Relaxed structures: Al5GaN6

In Al5GaN6, one N atom in 24 (site 6 of 6) was replaced by C or O. All runs used one cell of 48 atoms, in which the atoms and the lattice relaxed.

C substituting for N (site 6 of 6) in Al5GaN6 (P3m1), 1 in 24, spin-polarized, relaxed in PBEsol:
{"group": "P3m1", "cell": {"a": 6.26, "c": 15.132}, "sites": [["Al", "1a", 0, 0, 0.33], ["Al", "1a", 0, 0, 0.6652], ["Al", "1a", 0, 0, 0.9991], ["Al", "1c", "2/3", "1/3", 0.1659], ["Al", "1c", "2/3", "1/3", 0.835], ["Al", "3d", 0.0007, 0.5003, 0.6688], ["Al", "3d", 0.1663, 0.3326, 0.1653], ["Al", "3d", 0.1697, 0.3394, 0.8372], ["Al", "3d", 0.5001, 0.0002, 0.3296], ["Al", "3d", 0.5004, 0.0008, 0.0017], ["C", "1a", 0, 0, 0.7945], ["Ga", "1c", "2/3", "1/3", 0.5002], ["Ga", "3d", 0.1672, 0.3345, 0.4991], ["N", "1a", 0, 0, 0.1256], ["N", "1a", 0, 0, 0.4557], ["N", "1c", "2/3", "1/3", 0.2912], ["N", "1c", "2/3", "1/3", 0.6308], ["N", "1c", "2/3", "1/3", 0.9613], ["N", "3d", 0, 0.5, 0.7955], ["N", "3d", 0.1665, 0.3331, 0.291], ["N", "3d", 0.168, 0.336, 0.6284], ["N", "3d", 0.1682, 0.3364, 0.963], ["N", "3d", 0.5003, 0.0006, 0.1271], ["N", "3d", 0.5004, 0.0009, 0.4552]]}

O substituting for N (site 6 of 6) in Al5GaN6 (P3m1), 1 in 24, relaxed in PBEsol:
{"group": "P3m1", "cell": {"a": 6.261, "c": 15.128}, "sites": [["Al", "1a", 0, 0, 0.0003], ["Al", "1a", 0, 0, 0.3305], ["Al", "1a", 0, 0, 0.6644], ["Al", "1c", "2/3", "1/3", 0.1655], ["Al", "1c", "2/3", "1/3", 0.836], ["Al", "3d", 0.0001, 0.5001, 0.0009], ["Al", "3d", 0.1666, 0.3333, 0.1655], ["Al", "3d", 0.1699, 0.3398, 0.8356], ["Al", "3d", 0.5002, 0.0003, 0.3299], ["Al", "3d", 0.5005, 0.001, 0.669], ["Ga", "1c", "2/3", "1/3", 0.4999], ["Ga", "3d", 0.1675, 0.3349, 0.4996], ["N", "1a", 0, 0, 0.1256], ["N", "1a", 0, 0, 0.4567], ["N", "1c", "2/3", "1/3", 0.2908], ["N", "1c", "2/3", "1/3", 0.631], ["N", "1c", "2/3", "1/3", 0.9616], ["N", "3d", 0.1665, 0.333, 0.291], ["N", "3d", 0.1666, 0.3332, 0.9605], ["N", "3d", 0.1669, 0.3337, 0.6315], ["N", "3d", 0.5, 0.0001, 0.1262], ["N", "3d", 0.5004, 0.0007, 0.4557], ["N", "3d", 0.5005, 0.0009, 0.7957], ["O", "1a", 0, 0, 0.7942]]}
